Relaxed structures: Bi3AlO6

In Bi3AlO6, one Bi atom in 9 (site 3 of 3) was replaced by Ge or Sn. All runs used one cell of 30 atoms, in which the atoms and the lattice relaxed.

Ge substituting for Bi (site 3 of 3) in Bi3AlO6 (R3), 1 in 9, spin-polarized, relaxed in PBE (VASP):
30
Lattice="-5.8243 0 0 2.9121 5.044 0 0 0 -14.8931" pbc="T T T"
Bi 0 3.363 -14.49
O -1.672 0.325 -13.507
O -4.707 1.285 -13.507
O -2.357 3.434 -13.507
Al 0 0 -12.674
Bi -2.912 1.681 -12.029
O -0.625 1.316 -11.189
O 2.085 3.845 -11.189
O -1.46 4.927 -11.189
Bi 0 3.363 -10.171
Ge 0 0 -9.934
O -2.389 0.024 -8.584
O -4.609 2.057 -8.584
O -1.739 2.963 -8.584
Al -2.912 1.681 -7.727
Bi 0 3.363 -7.052
O -3.806 0.499 -6.329
O -1.441 1.498 -6.329
O -3.489 3.047 -6.329
Bi 0 0 -5.478
Bi -2.912 1.681 -4.568
O 0.49 1.737 -3.648
O -1.653 3.752 -3.648
O 1.163 4.6 -3.648
Al 0 3.363 -2.74
Bi 0 0 -2.209
O -0.945 2.191 -1.376
O 1.487 3.13 -1.376
O -0.542 4.767 -1.376
Bi -2.912 1.681 -0.425

Sn substituting for Bi (site 3 of 3) in Bi3AlO6 (R3), 1 in 9, spin-polarized, relaxed in PBE (VASP):
30
Lattice="-5.798 0 0 2.899 5.0212 0 0 0 -14.617" pbc="T T T"
Bi 0 3.347 -14.106
O -1.664 0.191 -13.229
O -4.8 1.345 -13.229
O -2.233 3.484 -13.229
Al 0 0 -12.309
Bi -2.899 1.674 -11.823
O -0.723 1.261 -10.892
O 2.168 3.765 -10.892
O -1.446 5.017 -10.892
Bi 0 3.347 -10.456
Sn 0 0 -9.264
O -1.824 0.311 -8.324
O -4.617 1.424 -8.324
O -2.256 3.286 -8.324
Al -2.899 1.674 -7.439
Bi 0 3.347 -7.195
O -3.488 0.291 -6.102
O -1.407 1.855 -6.102
O -3.802 2.875 -6.102
Bi 0 0 -5.495
Bi -2.899 1.674 -4.359
O 0.426 1.65 -3.711
O -1.683 3.828 -3.711
O 1.257 4.565 -3.711
Al 0 3.347 -2.782
Bi 0 0 -2.187
O -1.033 2.217 -1.518
O 1.495 3.018 -1.518
O -0.463 4.807 -1.518
Bi -2.899 1.674 -0.516
